Crystal record: Hf3Fe2Ni (P4/mmm)

The starting structure is a calculated one from the Alexandria database (agm003437851).

Our DFT code relaxed the cell in r2SCAN, with our DFT code's soft PAW datasets, plane waves to 500 eV, Gaussian smearing of 0.1 eV. A copy was also relaxed with the hybrid HSE06 (our DFT code) and PBEsol (our DFT code).

Computing times, on virtual CPUs of a shared AMD EPYC server
Method | k-points | One run
r2SCAN (our DFT code) | 12×12×4 | 42 s on 1 CPU
r2SCAN (GPAW) | 12×12×4 | not given
PBEsol (our DFT code) | 12×12×4 | 42 s on 1 CPU
LAK (VASP) | 12×12×4 | not given
OFR2 (VASP) | 12×12×4 | not given
HSE06 (our DFT code) | 10×10×3 | 55 s on 4 CPUs
One run is the wall time to compute the 6-atom cell from scratch, at fixed geometry with those k-points, plus any analysis of its bands, orbitals and charges, which differs between methods.

The properties listed below are for a state with no moment on Fe or Ni. HSE06 tends to make a metal's bands too wide and its moments too large, so a GGA is often nearer to measurement. The density of states is a broadened average over interpolated bands, and can be 20% or more from the value at the Fermi level itself.

The crystal is tetragonal (P4/mmm). Its primitive cell in JSON:
{"lattice_angstrom": [[3.1105, 0.0, 0.0], [0.0, 0.0, -3.1105], [0.0, 9.5579, 0.0]], "species": ["Fe", "Fe", "Ni", "Hf", "Hf", "Hf"], "fractional": [[0.5, 0.5, 0.1652], [0.5, 0.5, 0.8348], [0.5, 0.5, 0.5], [0.0, 0.0, 0.0], [0.0, 0.0, 0.33], [0.0, 0.0, 0.67]]}

Formation energy (eV/atom): r2SCAN gives −0.189, HSE06 gives −0.011, PBEsol gives −0.359
Volume per atom (Å³): r2SCAN gives 15.41, HSE06 gives 15.57, PBEsol gives 15.08
Bulk modulus (GPa): HSE06 gives 169, PBEsol gives 179
Density of states at E_F (states/eV per atom): r2SCAN gives 0.75, HSE06 gives 0.53, PBEsol gives 0.78
Shear modulus (GPa): HSE06 gives 89, PBEsol gives 65
Debye temperature from elasticity (K): HSE06 gives 354, PBEsol gives 303

It has no band gap in r2SCAN, and the states at the Fermi level are mainly Hf d, Fe d and Ni d. It has none in HSE06 either.

At 0 K, r2SCAN finds no imaginary vibration at the zone centre.